Relaxed structures: MgCd2Hg2Te5

Films of MgCd2Hg2Te5 were cut with (010) or (100) faces. Each has the bulk's composition, and bare surfaces. Indices refer to the conventional cell of the ordered crystal (Imm2). On the tetragonal axes of the simpler crystal in which Mg and Cd aren't told apart, (010) is of the type {100} and (100) is of the type {100}. The in-plane lattice was held at the bulk's, and all atoms relaxed.

The (010) surface of MgCd2Hg2Te5 (Imm2), 9.2 Å film, relaxed in HSE06:
40
Lattice="4.6359 0 0 0 32.5893 0 0 0 19.8997" pbc="T T F"
Te 0 11.331 6.216
Te 0 24.395 6.228
Te 0 4.784 6.263
Te 0 17.942 6.253
Te 0 30.963 6.265
Mg 2.318 3.582 7.089
Hg 2.318 10.062 7.075
Hg 2.318 16.666 7.09
Cd 2.318 23.107 7.086
Cd 2.318 29.669 7.117
Cd 0 12.899 8.542
Cd 0 6.353 8.582
Mg 0 19.414 8.604
Hg 0 25.933 8.553
Hg 0 32.472 8.61
Te 2.318 1.537 8.937
Te 2.318 7.983 8.915
Te 2.318 14.531 8.87
Te 2.318 20.998 8.893
Te 2.318 27.569 8.933
Te 0 4.703 11.007
Te 0 11.274 10.967
Te 0 17.832 10.962
Te 0 24.277 10.985
Te 0 30.826 11.03
Mg 2.318 3.119 11.295
Hg 2.318 9.638 11.346
Hg 2.318 16.177 11.29
Cd 2.318 22.647 11.318
Cd 2.318 29.194 11.358
Hg 0 0.371 12.809
Cd 0 6.812 12.813
Cd 0 13.374 12.783
Mg 0 19.876 12.81
Hg 0 26.357 12.825
Te 2.318 1.647 13.646
Te 2.318 14.668 13.635
Te 2.318 21.079 13.636
Te 2.318 8.101 13.672
Te 2.318 27.626 13.684

The (010) surface of MgCd2Hg2Te5 (Imm2), 9.2 Å film, relaxed in PBEsol:
40
Lattice="4.5994 0 0 0 32.2634 0 0 0 19.8997" pbc="T T F"
Te 0 11.231 6.233
Te 0 17.741 6.243
Te 0 24.144 6.249
Te 0 4.774 6.264
Te 0 30.644 6.279
Hg 2.3 9.98 7.125
Hg 2.3 16.496 7.136
Mg 2.3 3.592 7.167
Cd 2.3 22.895 7.154
Cd 2.3 29.388 7.174
Cd 0 6.292 8.584
Cd 0 12.756 8.556
Mg 0 19.201 8.592
Hg 0 25.666 8.568
Hg 0 32.129 8.621
Te 2.3 7.896 8.936
Te 2.3 14.364 8.894
Te 2.3 20.786 8.929
Te 2.3 1.501 8.961
Te 2.3 27.287 8.956
Te 0 11.155 10.944
Te 0 17.633 10.939
Te 0 4.654 10.971
Te 0 24.028 10.964
Te 0 30.496 11.006
Mg 2.3 3.07 11.308
Hg 2.3 9.535 11.331
Hg 2.3 15.998 11.279
Cd 2.3 22.423 11.316
Cd 2.3 28.888 11.344
Cd 0 6.763 12.746
Cd 0 13.257 12.725
Mg 0 19.724 12.732
Hg 0 0.364 12.764
Hg 0 26.112 12.774
Te 2.3 14.513 13.621
Te 2.3 20.906 13.636
Te 2.3 1.61 13.656
Te 2.3 8.012 13.65
Te 2.3 27.362 13.666

The (010) surface of MgCd2Hg2Te5 (Imm2), 9.2 Å film, relaxed in r2SCAN:
40
Lattice="4.6389 0 0 0 32.5725 0 0 0 19.8997" pbc="T T F"
Te 0 11.325 6.202
Te 0 24.38 6.203
Te 0 4.779 6.255
Te 0 17.936 6.251
Te 0 30.94 6.252
Mg 2.319 3.585 7.093
Hg 2.319 10.069 7.104
Hg 2.319 16.668 7.118
Cd 2.319 23.12 7.108
Cd 2.319 29.672 7.15
Cd 0 12.88 8.532
Hg 0 25.913 8.536
Cd 0 6.342 8.577
Mg 0 19.409 8.602
Hg 0 32.444 8.605
Te 2.319 1.538 8.943
Te 2.319 7.966 8.927
Te 2.319 14.505 8.875
Te 2.319 20.99 8.891
Te 2.319 27.552 8.944
Te 0 4.703 11.008
Te 0 11.265 10.956
Te 0 17.824 10.957
Te 0 24.253 10.973
Te 0 30.792 11.024
Mg 2.319 3.123 11.298
Hg 2.319 16.158 11.294
Cd 2.319 22.628 11.322
Hg 2.319 9.627 11.364
Cd 2.319 29.167 11.368
Cd 0 13.386 12.749
Hg 0 0.381 12.781
Cd 0 6.833 12.791
Mg 0 19.871 12.806
Hg 0 26.355 12.796
Te 2.319 1.65 13.648
Te 2.319 14.653 13.647
Te 2.319 21.065 13.645
Te 2.319 8.094 13.696
Te 2.319 27.611 13.697

The (100) surface of MgCd2Hg2Te5 (Imm2), 9.2 Å film, relaxed in HSE06:
40
Lattice="32.5893 0 0 0 4.636 0 0 0 19.8991" pbc="T T F"
Te 14.729 0 6.218
Te 21.168 0 6.231
Te 27.778 0 6.216
Te 1.729 0 6.261
Te 8.136 0 6.294
Mg 2.907 2.318 7.148
Hg 9.428 2.318 7.127
Hg 16.004 2.318 7.069
Cd 22.455 2.318 7.05
Cd 29.057 2.318 7.086
Hg 26.215 0 8.522
Hg 0.172 0 8.573
Cd 13.174 0 8.553
Mg 19.681 0 8.562
Cd 6.629 0 8.663
Te 11.548 2.318 8.916
Te 18.113 2.318 8.878
Te 24.577 2.318 8.859
Te 31.125 2.318 8.939
Te 4.972 2.318 8.962
Te 21.266 0 10.937
Te 1.818 0 11.021
Te 8.282 0 11.04
Te 14.831 0 10.96
Te 27.842 0 10.983
Cd 22.924 2.318 11.236
Mg 3.386 2.318 11.337
Hg 16.467 2.318 11.326
Cd 29.469 2.318 11.346
Hg 9.921 2.318 11.377
Cd 6.16 0 12.849
Cd 12.763 0 12.813
Mg 19.202 0 12.751
Hg 25.723 0 12.772
Hg 32.299 0 12.83
Te 18.024 2.318 13.638
Te 24.43 2.318 13.605
Te 4.873 2.318 13.668
Te 11.484 2.318 13.683
Te 31.024 2.318 13.681

The (100) surface of MgCd2Hg2Te5 (Imm2), 9.2 Å film, relaxed in PBEsol:
40
Lattice="32.2634 0 0 0 4.5998 0 0 0 19.8991" pbc="T T F"
Te 1.685 0 6.247
Te 14.583 0 6.242
Te 20.986 0 6.23
Te 27.494 0 6.236
Te 8.055 0 6.308
Hg 15.835 2.3 7.135
Cd 22.226 2.3 7.116
Cd 28.737 2.3 7.146
Mg 2.828 2.3 7.222
Hg 9.326 2.3 7.175
Hg 25.963 0 8.546
Hg 0.159 0 8.559
Cd 13.052 0 8.561
Mg 19.508 0 8.559
Cd 6.573 0 8.662
Te 11.452 2.3 8.935
Te 17.94 2.3 8.924
Te 24.342 2.3 8.894
Te 4.947 2.3 8.977
Te 30.81 2.3 8.962
Te 14.678 0 10.937
Te 21.078 0 10.922
Te 1.808 0 10.975
Te 8.21 0 11.005
Te 27.584 0 10.964
Cd 22.705 2.3 11.237
Mg 3.376 2.3 11.34
Hg 16.291 2.3 11.34
Cd 29.184 2.3 11.338
Hg 9.831 2.3 11.353
Mg 18.959 0 12.677
Hg 25.458 0 12.724
Cd 6.094 0 12.783
Cd 12.606 0 12.753
Hg 31.966 0 12.764
Te 24.186 2.3 13.591
Te 4.854 2.3 13.669
Te 11.363 2.3 13.663
Te 17.817 2.3 13.652
Te 30.715 2.3 13.657

The (100) surface of MgCd2Hg2Te5 (Imm2), 9.2 Å film, relaxed in r2SCAN:
40
Lattice="32.5725 0 0 0 4.6392 0 0 0 19.8991" pbc="T T F"
Te 1.733 0 6.238
Te 14.719 0 6.199
Te 21.167 0 6.234
Te 27.774 0 6.202
Te 8.124 0 6.285
Mg 2.894 2.32 7.15
Hg 15.98 2.32 7.093
Cd 22.436 2.32 7.081
Cd 29.024 2.32 7.121
Hg 9.405 2.32 7.157
Cd 13.174 0 8.536
Hg 26.214 0 8.513
Hg 0.175 0 8.555
Mg 19.673 0 8.563
Cd 6.627 0 8.658
Te 11.557 2.32 8.919
Te 18.111 2.32 8.885
Te 24.572 2.32 8.874
Te 4.969 2.32 8.958
Te 31.109 2.32 8.955
Te 14.823 0 10.944
Te 21.255 0 10.941
Te 1.825 0 11.015
Te 8.286 0 11.025
Te 27.843 0 10.98
Cd 22.913 2.32 11.241
Mg 3.387 2.32 11.336
Hg 16.461 2.32 11.344
Hg 9.928 2.32 11.386
Cd 29.461 2.32 11.363
Mg 19.18 0 12.749
Hg 25.692 0 12.742
Cd 6.15 0 12.818
Cd 12.738 0 12.778
Hg 32.266 0 12.806
Te 24.41 2.32 13.614
Te 4.88 2.32 13.665
Te 11.488 2.32 13.697
Te 18.019 2.32 13.661
Te 31.005 2.32 13.7
